Crystal record: B12SbP (R3m)

B12SbP was modelled from B6As (R-3m) by replacing As by Sb, then replacing 50% of the Sb by P in an ordered pattern.

How was it computed?
PBEsol: plane-wave DFT (VASP), gave the structure
HSE06@PBE: hybrid DFT (GPAW), at the PBEsol geometry
MACE-MPA-0: machine-learned potential, relaxed for itself

Computing times, on virtual CPUs of a shared Intel Xeon server
Method | k-points | One run
PBEsol (VASP) | 5×5×5 | not given
r2SCAN (GPAW) | 5×5×5 | 2.8 min on 4 CPUs
HSE06@PBE (GPAW) | 3×3×3 | 67 s on 2 CPUs
MACE-MPA-0 | n/a | under 1 s on 1 CPU
One run is the wall time to compute the 14-atom cell from scratch, at fixed geometry with those k-points, plus any analysis of its bands, orbitals and charges, which differs between methods.

Spin-orbit coupling is left out of the properties listed below, though the crystal holds Sb. The formation energy's elemental references include orthorhombic P.

Where are the atoms?
data_B12SbP
_symmetry_space_group_name_H-M 'R3m'
_symmetry_Int_Tables_number 160
_cell_length_a 6.206
_cell_length_b 6.206
_cell_length_c 11.913
_cell_angle_alpha 90
_cell_angle_beta 90
_cell_angle_gamma 120
loop_
_atom_site_label
_atom_site_fract_x
_atom_site_fract_y
_atom_site_fract_z
B1 0.4633 0.2317 0.2151
B2 0.1525 0.305 0.0292
B3 0.5228 0.0457 0.3074
B4 0.2065 0.1033 0.12
P1 0 0 0.3895
Sb1 0 0 0.5956

What does the calculation predict?
Band gap (eV): PBEsol gives 2.54, HSE06@PBE gives 3.41
Formation energy (eV/atom): PBEsol gives −0.106, MACE-MPA-0 gives −0.044
Volume per atom (Å³): PBEsol gives 9.46, MACE-MPA-0 gives 9.80
Mean static permittivity: PBEsol gives 8.5
Bulk modulus (GPa): PBEsol gives 184, MACE-MPA-0 gives 186
Harmonic-mean electron mass (m_e): PBEsol gives 0.343

In PBEsol the gap is indirect; the valence edge is mainly B p and Sb p.

What is known of its stability?
At 0 K, PBEsol finds no imaginary vibration at the zone centre. Its PBEsol energy of mixing from B6Sb and B6P in the R-3m structure is +24 meV/atom.